Tetragonal Mg3Y4Al from first principles

Mg3Y4Al was built from Mg3Sc4Al (P4/mmm) by replacing Sc by Y.

Structure relaxed by r2SCAN in our DFT code. Relaxed separately: the hybrid HSE06 (our DFT code) and PBEsol (our DFT code).

Computing times, on virtual CPUs of a shared AMD EPYC server
Method | k-points | One run
r2SCAN (our DFT code) | 10×10×3 | 48 s on 1 CPU
PBEsol (our DFT code) | 10×10×3 | 35 s on 1 CPU
rSCAN (VASP) | 10×10×3 | not given
mBEEF (VASP) | 10×10×3 | not given
HSE06 (our DFT code) | 8×8×3 | 76 s on 6 CPUs
HISS (our DFT code) | 8×8×3 | 55 s on 6 CPUs
One run is the wall time to compute the 8-atom cell from scratch, at fixed geometry with those k-points, plus any analysis of its bands, orbitals and charges, which differs between methods.

The resistivity is only the part that phonons cause in a perfect, ordered crystal, by the Boltzmann equation with harmonic phonons and no thermal expansion. In tests, half of 74 compounds measured 1.1 to 2 times r2SCAN's value, or 1.2 to 2.1 times PBEsol's, in part from their defects. A quarter measured more, carbides often several times as much, and a few about a third less than was computed. With a mean free path under about 3 nm a real metal's resistivity begins to saturate. That is left out, and may be why PBEsol puts titanium's and vanadium's about 25% high. Vanadium's is 60% high in r2SCAN, which makes its coupling too strong. The mean over directions is the inverse of the mean conductivity, and is near a polycrystal's value. HSE06 tends to make a metal's bands too wide and its moments too large, so a GGA is often nearer to measurement.

Property | r2SCAN | HSE06 | PBEsol
Formation energy (eV/atom) | −0.222 | −0.242 | −0.193
Volume per atom (Å³) | 26.56 | 26.55 | 25.53
Resistivity from phonons at 300 K (mean over directions), in μΩ cm | 64.3 | n/a | 84.3
Bulk modulus (GPa) | n/a | n/a | 49

It has no band gap in r2SCAN, and the states at the Fermi level are mainly Y d. It has none in HSE06 or HISS either.

At 0 K, r2SCAN finds no imaginary vibration in a supercell of 256 atoms.

data_Mg3Y4Al
_symmetry_space_group_name_H-M 'P4/mmm'
_symmetry_Int_Tables_number 123
_cell_length_a 3.742
_cell_length_b 3.742
_cell_length_c 15.172
_cell_angle_alpha 90
_cell_angle_beta 90
_cell_angle_gamma 90
loop_
_atom_site_label
_atom_site_fract_x
_atom_site_fract_y
_atom_site_fract_z
Mg1 0.5 0.5 0
Mg2 0.5 0.5 0.2563
Al1 0.5 0.5 0.5
Y1 0 0 0.129
Y2 0 0 0.385